Relaxed structures: Ga3Al3AsSb5

In Ga3Al3AsSb5, one Ga atom in 12 (site 2 of 3) was replaced by Zn or Cd. All runs used one cell of 48 atoms, in which the atoms and the lattice relaxed.

Ga3Al3AsSb5 (P3m1), relaxed in r2SCAN (VASP):
{"group": "P3m1", "cell": {"a": 4.3, "c": 21.043}, "sites": [["Al", "1a", 0, 0, 0.0018], ["Al", "1b", "1/3", "2/3", 0.6621], ["Al", "1c", "2/3", "1/3", 0.3414], ["As", "1a", 0, 0, 0.3744], ["Ga", "1a", 0, 0, 0.4919], ["Ga", "1b", "1/3", "2/3", 0.1713], ["Ga", "1c", "2/3", "1/3", 0.8318], ["Sb", "1a", 0, 0, 0.8748], ["Sb", "1b", "1/3", "2/3", 0.0453], ["Sb", "1b", "1/3", "2/3", 0.5352], ["Sb", "1c", "2/3", "1/3", 0.2142], ["Sb", "1c", "2/3", "1/3", 0.7057]]}

Ga3Al3AsSb5 (P3m1), relaxed in PBEsol (VASP):
{"group": "P3m1", "cell": {"a": 4.29, "c": 20.977}, "sites": [["Al", "1a", 0, 0, 0.0018], ["Al", "1b", "1/3", "2/3", 0.3415], ["Al", "1c", "2/3", "1/3", 0.662], ["As", "1a", 0, 0, 0.3742], ["Ga", "1a", 0, 0, 0.4919], ["Ga", "1b", "1/3", "2/3", 0.8318], ["Ga", "1c", "2/3", "1/3", 0.1715], ["Sb", "1a", 0, 0, 0.8747], ["Sb", "1b", "1/3", "2/3", 0.2142], ["Sb", "1b", "1/3", "2/3", 0.7058], ["Sb", "1c", "2/3", "1/3", 0.0456], ["Sb", "1c", "2/3", "1/3", 0.535]]}

Zn substituting for Ga (site 2 of 3) in Ga3Al3AsSb5 (P3m1), 1 in 12, relaxed in r2SCAN (VASP):
{"group": "P3m1", "cell": {"a": 8.586, "c": 21.071}, "sites": [["Al", "1a", 0, 0, 0.3383], ["Al", "1b", "1/3", "2/3", 0.659], ["Al", "1c", "2/3", "1/3", 0.9972], ["Al", "3d", 0.1657, 0.3313, 0.9979], ["Al", "3d", 0.3348, 0.1674, 0.6594], ["Al", "3d", 0.5, 0.0001, 0.3383], ["As", "1c", "2/3", "1/3", 0.6249], ["As", "3d", 0.1666, 0.3332, 0.6257], ["Ga", "1b", "1/3", "2/3", 0.1689], ["Ga", "1c", "2/3", "1/3", 0.5084], ["Ga", "3d", 0.1667, 0.3334, 0.5088], ["Ga", "3d", 0.3333, 0.1666, 0.1683], ["Ga", "3d", 0.5022, 0.0044, 0.8272], ["Sb", "1a", 0, 0, 0.465], ["Sb", "1a", 0, 0, 0.9541], ["Sb", "1b", "1/3", "2/3", 0.2946], ["Sb", "1b", "1/3", "2/3", 0.7862], ["Sb", "1c", "2/3", "1/3", 0.1247], ["Sb", "3d", 0.0001, 0.5, 0.4649], ["Sb", "3d", 0.0007, 0.5004, 0.9537], ["Sb", "3d", 0.1671, 0.3342, 0.1252], ["Sb", "3d", 0.3274, 0.1637, 0.7859], ["Sb", "3d", 0.3334, 0.1667, 0.2942], ["Zn", "1a", 0, 0, 0.8304]]}

Zn substituting for Ga (site 2 of 3) in Ga3Al3AsSb5 (P3m1), 1 in 12, relaxed in PBEsol (VASP):
{"group": "P3m1", "cell": {"a": 8.563, "c": 21.008}, "sites": [["Al", "1a", 0, 0, 0.3384], ["Al", "1b", "1/3", "2/3", 0.6592], ["Al", "1c", "2/3", "1/3", 0.997], ["Al", "3d", 0.1656, 0.3312, 0.9978], ["Al", "3d", 0.3348, 0.1674, 0.6596], ["Al", "3d", 0.5001, 0.0003, 0.3384], ["As", "1c", "2/3", "1/3", 0.6252], ["As", "3d", 0.1666, 0.3331, 0.626], ["Ga", "1b", "1/3", "2/3", 0.169], ["Ga", "1c", "2/3", "1/3", 0.5084], ["Ga", "3d", 0.1667, 0.3334, 0.509], ["Ga", "3d", 0.3332, 0.1666, 0.1679], ["Ga", "3d", 0.5023, 0.0047, 0.827], ["Sb", "1a", 0, 0, 0.4652], ["Sb", "1a", 0, 0, 0.9535], ["Sb", "1b", "1/3", "2/3", 0.2945], ["Sb", "1b", "1/3", "2/3", 0.7865], ["Sb", "1c", "2/3", "1/3", 0.1245], ["Sb", "3d", 0.0001, 0.5001, 0.4651], ["Sb", "3d", 0.0009, 0.5004, 0.9534], ["Sb", "3d", 0.1672, 0.3345, 0.1251], ["Sb", "3d", 0.3265, 0.1633, 0.7862], ["Sb", "3d", 0.3333, 0.1667, 0.2938], ["Zn", "1a", 0, 0, 0.8302]]}

Cd substituting for Ga (site 2 of 3) in Ga3Al3AsSb5 (P3m1), 1 in 12, spin-polarized, relaxed in r2SCAN (VASP):
{"group": "P3m1", "cell": {"a": 8.598, "c": 21.183}, "sites": [["Al", "1a", 0, 0, 0.3379], ["Al", "1b", "1/3", "2/3", 0.6579], ["Al", "1c", "2/3", "1/3", 0.9982], ["Al", "3d", 0.1677, 0.3354, 0.0006], ["Al", "3d", 0.3366, 0.1683, 0.6568], ["Al", "3d", 0.5003, 0.0005, 0.338], ["As", "1c", "2/3", "1/3", 0.6216], ["As", "3d", 0.1667, 0.3334, 0.6247], ["Cd", "1a", 0, 0, 0.8336], ["Ga", "1b", "1/3", "2/3", 0.1716], ["Ga", "1c", "2/3", "1/3", 0.5059], ["Ga", "3d", 0.1667, 0.3335, 0.5079], ["Ga", "3d", 0.3333, 0.1666, 0.1686], ["Ga", "3d", 0.5006, 0.0012, 0.8287], ["Sb", "1a", 0, 0, 0.4644], ["Sb", "1a", 0, 0, 0.9625], ["Sb", "1b", "1/3", "2/3", 0.2959], ["Sb", "1b", "1/3", "2/3", 0.7851], ["Sb", "1c", "2/3", "1/3", 0.1249], ["Sb", "3d", 0.0005, 0.5002, 0.9543], ["Sb", "3d", 0.0006, 0.5003, 0.464], ["Sb", "3d", 0.1683, 0.3366, 0.1267], ["Sb", "3d", 0.3334, 0.1667, 0.2941], ["Sb", "3d", 0.3414, 0.1707, 0.7825]]}

Cd substituting for Ga (site 2 of 3) in Ga3Al3AsSb5 (P3m1), 1 in 12, spin-polarized, relaxed in PBEsol (VASP):
{"group": "P3m1", "cell": {"a": 8.575, "c": 21.119}, "sites": [["Al", "1a", 0, 0, 0.338], ["Al", "1b", "1/3", "2/3", 0.658], ["Al", "1c", "2/3", "1/3", 0.9978], ["Al", "3d", 0.1681, 0.3362, 0.0003], ["Al", "3d", 0.3363, 0.1681, 0.6571], ["Al", "3d", 0.5005, 0.0011, 0.3383], ["As", "1c", "2/3", "1/3", 0.6224], ["As", "3d", 0.1666, 0.3333, 0.625], ["Cd", "1a", 0, 0, 0.8341], ["Ga", "1b", "1/3", "2/3", 0.172], ["Ga", "1c", "2/3", "1/3", 0.5066], ["Ga", "3d", 0.1667, 0.3335, 0.5081], ["Ga", "3d", 0.3332, 0.1666, 0.1682], ["Ga", "3d", 0.501, 0.002, 0.8279], ["Sb", "1a", 0, 0, 0.4645], ["Sb", "1a", 0, 0, 0.9626], ["Sb", "1b", "1/3", "2/3", 0.2962], ["Sb", "1b", "1/3", "2/3", 0.7852], ["Sb", "1c", "2/3", "1/3", 0.1247], ["Sb", "3d", 0.0003, 0.5001, 0.4643], ["Sb", "3d", 0.0004, 0.5002, 0.9536], ["Sb", "3d", 0.1686, 0.3371, 0.1266], ["Sb", "3d", 0.3334, 0.1667, 0.2936], ["Sb", "3d", 0.339, 0.1695, 0.7829]]}
